Relaxed structures: La2BiO2

In La2BiO2, every Bi atom was replaced by P, Y, Mo or In. Each began in the structure of La2BiO2, and the atoms and the lattice relaxed within its symmetry.

La2BiO2 (I4/mmm), relaxed in r2SCAN (VASP):
{"group": "I4/mmm", "cell": {"a": 4.074, "c": 14.218}, "sites": [["Bi", "2a", 0, 0, 0], ["La", "4e", 0, 0, 0.3353], ["O", "4d", 0, 0.5, 0.25]]}

La2PO2 (I4/mmm), relaxed in r2SCAN (VASP):
{"group": "I4/mmm", "cell": {"a": 3.955, "c": 13.302}, "sites": [["La", "4e", 0, 0, 0.3453], ["O", "4d", 0, 0.5, 0.25], ["P", "2a", 0, 0, 0]]}

La2PO2 (I4/mmm), relaxed in PBEsol (VASP):
{"group": "I4/mmm", "cell": {"a": 3.911, "c": 13.129}, "sites": [["La", "4e", 0, 0, 0.3464], ["O", "4d", 0, 0.5, 0.25], ["P", "2a", 0, 0, 0]]}

La2MoO2 (I4/mmm), relaxed in r2SCAN (VASP):
{"group": "I4/mmm", "cell": {"a": 3.86, "c": 14.959}, "sites": [["La", "4e", 0, 0, 0.3375], ["Mo", "2a", 0, 0, 0], ["O", "4d", 0, 0.5, 0.25]]}

La2MoO2 (I4/mmm), relaxed in PBEsol (VASP):
{"group": "I4/mmm", "cell": {"a": 3.814, "c": 14.612}, "sites": [["La", "4e", 0, 0, 0.3397], ["Mo", "2a", 0, 0, 0], ["O", "4d", 0, 0.5, 0.25]]}

La2InO2 (I4/mmm), unstable to distortion according to a learned potential, relaxed in r2SCAN (VASP):
{"group": "I4/mmm", "cell": {"a": 4.056, "c": 14.717}, "sites": [["In", "2a", 0, 0, 0], ["La", "4e", 0, 0, 0.3328], ["O", "4d", 0, 0.5, 0.25]]}

La2InO2 (I4/mmm), unstable to distortion according to a learned potential, relaxed in PBEsol (VASP):
{"group": "I4/mmm", "cell": {"a": 4.027, "c": 14.301}, "sites": [["In", "2a", 0, 0, 0], ["La", "4e", 0, 0, 0.3342], ["O", "4d", 0, 0.5, 0.25]]}

La2InO2 (I4/mmm), held on the lattice of La2BiO2, relaxed in r2SCAN (VASP):
{"group": "I4/mmm", "cell": {"a": 4.074, "c": 14.22}, "sites": [["In", "2a", 0, 0, 0], ["La", "4e", 0, 0, 0.3342], ["O", "4d", 0, 0.5, 0.25]]}

La2InO2 (I4/mmm), held on the lattice of La2BiO2, relaxed in PBEsol (VASP):
{"group": "I4/mmm", "cell": {"a": 4.031, "c": 14.047}, "sites": [["In", "2a", 0, 0, 0], ["La", "4e", 0, 0, 0.3352], ["O", "4d", 0, 0.5, 0.25]]}
